Relaxed structures: TiNbMo6

In TiNbMo6, one Mo atom in 24 (site 2 of 3) was replaced by Mn or W. All runs used one cell of 32 atoms, in which the atoms and the lattice relaxed.

TiNbMo6 (P4/mmm), relaxed in GAM (VASP):
{"group": "P4/mmm", "cell": {"a": 4.491, "c": 6.355}, "sites": [["Mo", "1b", 0, 0, 0.5], ["Mo", "1c", 0.5, 0.5, 0], ["Mo", "4i", 0, 0.5, 0.2488], ["Nb", "1d", 0.5, 0.5, 0.5], ["Ti", "1a", 0, 0, 0]]}

TiNbMo6 (P4/mmm), relaxed in HSE06 (our DFT code):
{"group": "P4/mmm", "cell": {"a": 4.455, "c": 6.302}, "sites": [["Mo", "1b", 0, 0, 0.5], ["Mo", "1c", 0.5, 0.5, 0], ["Mo", "4i", 0, 0.5, 0.2495], ["Nb", "1d", 0.5, 0.5, 0.5], ["Ti", "1a", 0, 0, 0]]}

Mn substituting for Mo (site 2 of 3) in TiNbMo6 (P4/mmm), 1 in 24, relaxed in r2SCAN (our DFT code):
{"group": "I4/mmm", "cell": {"a": 8.927, "c": 12.613}, "sites": [["Mn", "2a", 0, 0, 0], ["Mo", "2b", 0, 0, 0.5], ["Mo", "4c", 0, 0.5, 0], ["Mo", "8f", 0.25, 0.25, 0.25], ["Mo", "16n", 0, 0.2471, 0.1229], ["Mo", "16n", 0, 0.2507, 0.3748], ["Nb", "4d", 0, 0.5, 0.25], ["Nb", "4e", 0, 0, 0.2487], ["Ti", "8h", 0.2493, 0.2493, 0]]}

Mn substituting for Mo (site 2 of 3) in TiNbMo6 (P4/mmm), 1 in 24, relaxed in PBEsol (our DFT code):
{"group": "I4/mmm", "cell": {"a": 8.863, "c": 12.522}, "sites": [["Mn", "2a", 0, 0, 0], ["Mo", "2b", 0, 0, 0.5], ["Mo", "4c", 0, 0.5, 0], ["Mo", "8f", 0.25, 0.25, 0.25], ["Mo", "16n", 0, 0.2473, 0.1228], ["Mo", "16n", 0, 0.2507, 0.375], ["Nb", "4d", 0, 0.5, 0.25], ["Nb", "4e", 0, 0, 0.2486], ["Ti", "8h", 0.2491, 0.2491, 0]]}

Mn substituting for Mo (site 2 of 3) in TiNbMo6 (P4/mmm), 1 in 24, relaxed in GAM (VASP):
{"group": "I4/mmm", "cell": {"a": 8.956, "c": 12.659}, "sites": [["Mn", "2a", 0, 0, 0], ["Mo", "2b", 0, 0, 0.5], ["Mo", "4c", 0, 0.5, 0], ["Mo", "8f", 0.25, 0.25, 0.25], ["Mo", "16n", 0, 0.2474, 0.1228], ["Mo", "16n", 0, 0.2506, 0.3752], ["Nb", "4d", 0, 0.5, 0.25], ["Nb", "4e", 0, 0, 0.2492], ["Ti", "8h", 0.2498, 0.2498, 0]]}

Mn substituting for Mo (site 2 of 3) in TiNbMo6 (P4/mmm), 1 in 24, relaxed in HSE06 (our DFT code):
{"group": "I4/mmm", "cell": {"a": 8.885, "c": 12.553}, "sites": [["Mn", "2a", 0, 0, 0], ["Mo", "2b", 0, 0, 0.5], ["Mo", "4c", 0, 0.5, 0], ["Mo", "8f", 0.25, 0.25, 0.25], ["Mo", "16n", 0, 0.2466, 0.1227], ["Mo", "16n", 0, 0.2508, 0.3746], ["Nb", "4d", 0, 0.5, 0.25], ["Nb", "4e", 0, 0, 0.2491], ["Ti", "8h", 0.2499, 0.2499, 0]]}

W substituting for Mo (site 2 of 3) in TiNbMo6 (P4/mmm), 1 in 24, relaxed in r2SCAN (our DFT code):
{"group": "I4/mmm", "cell": {"a": 8.955, "c": 12.668}, "sites": [["Mo", "2a", 0, 0, 0], ["Mo", "4c", 0, 0.5, 0], ["Mo", "8f", 0.25, 0.25, 0.25], ["Mo", "16n", 0, 0.2499, 0.1245], ["Mo", "16n", 0, 0.2502, 0.3753], ["Nb", "4d", 0, 0.5, 0.25], ["Nb", "4e", 0, 0, 0.2502], ["Ti", "8h", 0.2496, 0.2496, 0.5], ["W", "2b", 0, 0, 0.5]]}

W substituting for Mo (site 2 of 3) in TiNbMo6 (P4/mmm), 1 in 24, relaxed in PBEsol (our DFT code):
{"group": "I4/mmm", "cell": {"a": 8.891, "c": 12.577}, "sites": [["Mo", "2a", 0, 0, 0], ["Mo", "4c", 0, 0.5, 0], ["Mo", "8f", 0.25, 0.25, 0.25], ["Mo", "16n", 0, 0.2499, 0.1244], ["Mo", "16n", 0, 0.2503, 0.3754], ["Nb", "4d", 0, 0.5, 0.25], ["Nb", "4e", 0, 0, 0.2501], ["Ti", "8h", 0.2497, 0.2497, 0.5], ["W", "2b", 0, 0, 0.5]]}

W substituting for Mo (site 2 of 3) in TiNbMo6 (P4/mmm), 1 in 24, relaxed in GAM (VASP):
{"group": "I4/mmm", "cell": {"a": 8.982, "c": 12.709}, "sites": [["Mo", "2a", 0, 0, 0], ["Mo", "4c", 0, 0.5, 0], ["Mo", "8f", 0.25, 0.25, 0.25], ["Mo", "16n", 0, 0.2499, 0.1243], ["Mo", "16n", 0, 0.2502, 0.3755], ["Nb", "4d", 0, 0.5, 0.25], ["Nb", "4e", 0, 0, 0.2504], ["Ti", "8h", 0.2493, 0.2493, 0.5], ["W", "2b", 0, 0, 0.5]]}

W substituting for Mo (site 2 of 3) in TiNbMo6 (P4/mmm), 1 in 24, relaxed in HSE06 (our DFT code):
{"group": "I4/mmm", "cell": {"a": 8.912, "c": 12.609}, "sites": [["Mo", "2a", 0, 0, 0], ["Mo", "4c", 0, 0.5, 0], ["Mo", "8f", 0.25, 0.25, 0.25], ["Mo", "16n", 0, 0.2499, 0.1246], ["Mo", "16n", 0, 0.2504, 0.3751], ["Nb", "4d", 0, 0.5, 0.25], ["Nb", "4e", 0, 0, 0.2502], ["Ti", "8h", 0.2495, 0.2495, 0.5], ["W", "2b", 0, 0, 0.5]]}
